Crystal record: CrPt2Si3 (Pmc21)

The starting structure is that of MoPt2Si3 (Pmc21), with Mo replaced by Cr.

Method
VASP relaxed the atoms and the lattice in PBE, with PBE PAW potentials (Si, Cr_pv, Pt), a 520 eV cutoff, Gaussian smearing of 0.1 eV and 5×4×3 k-points along the computed cell's own vectors. The spins are collinear and spin–orbit coupling is left out, so no moment has an orbital part. An atom's moment is the part within a sphere round it, so the atoms' moments needn't add up to the cell's. In a test, a search of spin orders like the one below ended with antiparallel spins for three in four known antiferromagnets, and with parallel ones for seven in eight ferromagnets.

Computing times, on virtual CPUs of a shared server
Method | k-points | Work | Runs | Total CPU time
PBE (VASP) | 5×4×3 | 1 cell of 24 atoms, relaxed | 10 | 4.8 h
A total includes any relaxation, mostly from another method's geometry, and further runs for band edges, spin states, other properties or references, whose cells and meshes can differ.

The PBE formation energy is against the pure elements, each relaxed by the same method, and has no fitted corrections. In a test on known compounds, such values lay typically 0.05 eV per atom from measured enthalpies, and over 0.18 in one case of ten. It doesn't show whether the crystal is stable against other compounds.

Structure
The crystal is orthorhombic (Pmc21). Its 24-atom cell in extended XYZ format, in Å:
24
Lattice="0 0 5.4472 6.8765 0 0 0 9.047 0" pbc="T T T"
Si 1.719 4.095 1.027
Si 1.719 6.977 0.956
Si 0 1.204 1.86
Si 1.719 4.952 3.751
Si 1.719 2.07 3.68
Si 0 7.843 4.584
Si 5.157 4.095 1.027
Si 5.157 6.977 0.956
Si 3.438 1.204 1.86
Si 5.157 4.952 3.751
Si 5.157 2.07 3.68
Si 3.438 7.843 4.584
Cr 0 5.502 5.44
Cr 0 3.546 2.716
Cr 3.438 5.502 5.44
Cr 3.438 3.546 2.716
Pt 0 2.707 5.446
Pt 1.719 0.312 5.432
Pt 0 6.34 2.722
Pt 1.719 8.735 2.709
Pt 3.438 2.707 5.446
Pt 5.157 0.312 5.432
Pt 3.438 6.34 2.722
Pt 5.157 8.735 2.709

Spin moments in μB, in the same order of atoms:
PBE: 0.00 0.00 0.00 0.00 0.00 0.00 0.00 0.00 0.00 0.00 0.00 0.00 0.27 −0.27 −0.27 0.27 −0.01 0.00 0.01 0.00 0.01 0.00 −0.01 0.00

Results
Property | Method and value
Net spin moment of the 24-atom cell | PBE gives 0.00 μB
Formation energy | PBE gives −0.545 eV/atom
Volume | PBE gives 14.12 Å³ per atom

In PBE the state given has antiparallel spins that cancel, and no gap or one of under 0.1 eV. Its spins started with sizes of 3 μB on Cr. The cell was doubled to hold this order. The crystal was first relaxed from a start with parallel spins, and two other patterns of signs were then tried at that geometry. The lower lay 2 meV per atom of Cr below the first state, so it was relaxed in its turn and is the one given. The first had no atom with a moment of 0.1 μB or more, with a net moment of 0.00 μB for this cell. So small a difference leaves the true order open. The relaxation kept the symmetry of the atoms and their starting spins. Any distortions of under 0.02 Å were then averaged out.